Relaxed structures: FeRh4CuGa2

One point defect at a time was put into FeRh4CuGa2: Fe vacancy; Rh vacancy. The perfect cell has 32 atoms. Its lattice was held, and the atoms relaxed.

A neutral Fe vacancy in FeRh4CuGa2 (P4/mmm), 32-atom cell, spin-polarized, relaxed in r2SCAN:
{"group": "I4/mmm", "cell": {"a": 8.422, "c": 11.929}, "sites": [["Cu", "8f", 0.25, 0.25, 0.25], ["Fe", "2b", 0, 0, 0.5], ["Fe", "4c", 0, 0.5, 0], ["Ga", "4d", 0, 0.5, 0.25], ["Ga", "4e", 0, 0, 0.2461], ["Ga", "8h", 0.2458, 0.2458, 0], ["Rh", "16n", 0, 0.2483, 0.3763], ["Rh", "16n", 0, 0.2513, 0.1255]]}

A neutral Fe vacancy in FeRh4CuGa2 (P4/mmm), 32-atom cell, spin-polarized, relaxed in PBEsol:
{"group": "I4/mmm", "cell": {"a": 8.378, "c": 11.884}, "sites": [["Cu", "8f", 0.25, 0.25, 0.25], ["Fe", "2b", 0, 0, 0.5], ["Fe", "4c", 0, 0.5, 0], ["Ga", "4d", 0, 0.5, 0.25], ["Ga", "4e", 0, 0, 0.2462], ["Ga", "8h", 0.2462, 0.2462, 0], ["Rh", "16n", 0, 0.2481, 0.3765], ["Rh", "16n", 0, 0.2513, 0.1251]]}

A neutral Rh vacancy in FeRh4CuGa2 (P4/mmm), 32-atom cell, spin-polarized, relaxed in r2SCAN:
{"group": "Imm2", "cell": {"a": 8.422, "b": 8.422, "c": 11.929}, "sites": [["Cu", "4d", 0, 0.2373, 0.4939], ["Cu", "4d", 0, 0.2496, 0.0008], ["Fe", "4c", 0.2449, 0, 0.2526], ["Fe", "4c", 0.2482, 0.5, 0.2501], ["Ga", "4c", 0.2418, 0, 0.4969], ["Ga", "4c", 0.249, 0.5, 0.5009], ["Ga", "4d", 0, 0.2451, 0.2537], ["Ga", "4d", 0, 0.2521, 0.7493], ["Rh", "2a", 0, 0, 0.1273], ["Rh", "2a", 0, 0, 0.6282], ["Rh", "2a", 0, 0, 0.8751], ["Rh", "2b", 0, 0.5, 0.1254], ["Rh", "2b", 0, 0.5, 0.3757], ["Rh", "2b", 0, 0.5, 0.6254], ["Rh", "2b", 0, 0.5, 0.8756], ["Rh", "8e", 0.2485, 0.2508, 0.8741], ["Rh", "8e", 0.2498, 0.2489, 0.6251]]}

A neutral Rh vacancy in FeRh4CuGa2 (P4/mmm), 32-atom cell, spin-polarized, relaxed in PBEsol:
{"group": "Imm2", "cell": {"a": 8.378, "b": 8.378, "c": 11.884}, "sites": [["Cu", "4d", 0, 0.2368, 0.4935], ["Cu", "4d", 0, 0.2497, 0.001], ["Fe", "4c", 0.2446, 0, 0.253], ["Fe", "4c", 0.2477, 0.5, 0.25], ["Ga", "4c", 0.239, 0, 0.4957], ["Ga", "4c", 0.2492, 0.5, 0.5009], ["Ga", "4d", 0, 0.243, 0.2547], ["Ga", "4d", 0, 0.2525, 0.7492], ["Rh", "2a", 0, 0, 0.1269], ["Rh", "2a", 0, 0, 0.6295], ["Rh", "2a", 0, 0, 0.875], ["Rh", "2b", 0, 0.5, 0.1256], ["Rh", "2b", 0, 0.5, 0.3754], ["Rh", "2b", 0, 0.5, 0.6253], ["Rh", "2b", 0, 0.5, 0.8764], ["Rh", "8e", 0.2476, 0.2503, 0.8738], ["Rh", "8e", 0.2498, 0.2485, 0.625]]}
